Crystal record: Fe6Ir2RhAu3 (C2/m)

This crystal was derived from Fe2RhAu (P4/mmm) by replacing 66.7% of the Rh by Ir in an ordered pattern.

Structure relaxed by r2SCAN in a DFT program. Relaxed separately: the hybrid HSE06 and PBEsol.

Computing times, on virtual CPUs of a shared Intel Xeon server
Method | k-points | One run
r2SCAN | 7×7×5 | 4.7 min on 2 CPUs
PBEsol | 7×7×5 | 2.3 min on 2 CPUs
r2SCAN (second run) | 7×7×5 | 4.1 min on 2 CPUs
HSE06 | 7×7×5 | 6.5 min on 16 CPUs
PBEsol+DMFT (w2dynamics) | 8×8×6 | not given
One run is the wall time to compute the 12-atom cell from scratch, at fixed geometry with those k-points, plus any analysis of its bands, orbitals and charges, which differs between methods. DMFT's k-points and times are for primitive cells, which can have fewer atoms, and one run covers its bands and all the iterations of its loop.

r2SCAN tends to overstate a metal's moments. HSE06 tends to make a metal's bands too wide and its moments too large, so a GGA is often nearer to measurement. Bulk Fe6Ir2RhAu3 was computed with parallel spins. At its relaxed geometry under PBEsol, the lower of two antiparallel starts ends about 20 meV per magnetic atom higher, and no other order was tried.

The crystal is monoclinic (C2/m). Its primitive cell in extended XYZ format, in Å:
12
Lattice="3.9083 -0.0072 3.6884 -0.0072 3.9083 3.6884 -3.9136 -3.9136 3.7014" pbc="T T T"
Fe -3.877 -1.872 5.568
Fe -0.008 1.95 5.537
Fe -0.045 -2.05 5.519
Fe -1.872 -3.877 5.568
Fe 1.95 -0.008 5.537
Fe -2.05 -0.045 5.519
Ir 0.001 0.001 0.114
Ir -0.009 -0.009 7.272
Rh -0.004 -0.004 3.693
Au -1.963 -1.963 3.66
Au 1.955 1.955 3.725
Au 1.946 1.946 7.381

Method | Formation energy (eV/atom) | Spin moment per atom (μB) | Volume per atom (Å³) | Bulk modulus (GPa)
r2SCAN | −0.007 | 1.81 | 14.13 | n/a
HSE06 | −0.179 | 1.94 | 14.50 | n/a
PBEsol | 0.112 | 1.59 | 13.55 | 210

It has no band gap in r2SCAN, and the states at the Fermi level are mainly Fe d. It has none in HSE06 either. Dynamical mean-field theory (PBEsol+DMFT in w2dynamics; U = 6.6 eV and J = 0.82 eV on Fe d; U = 4.5 eV and J = 0.67 eV on Rh d) describes the paramagnet at 600 K. Such results depend on U and J. The paramagnet is a bad metal, in which d electrons of Fe scatter too strongly to form quasiparticles, so it has no mass enhancement. It has unscreened d moments of up to 2.7 μB.

At 0 K, r2SCAN finds it unstable, with imaginary vibration at the zone centre (down to 63i cm⁻¹), though PBEsol finds no imaginary vibration at the zone centre. Its r2SCAN energy of mixing from Fe2RhAu and Fe2IrAu in the P4/mmm structure is −4 meV/atom.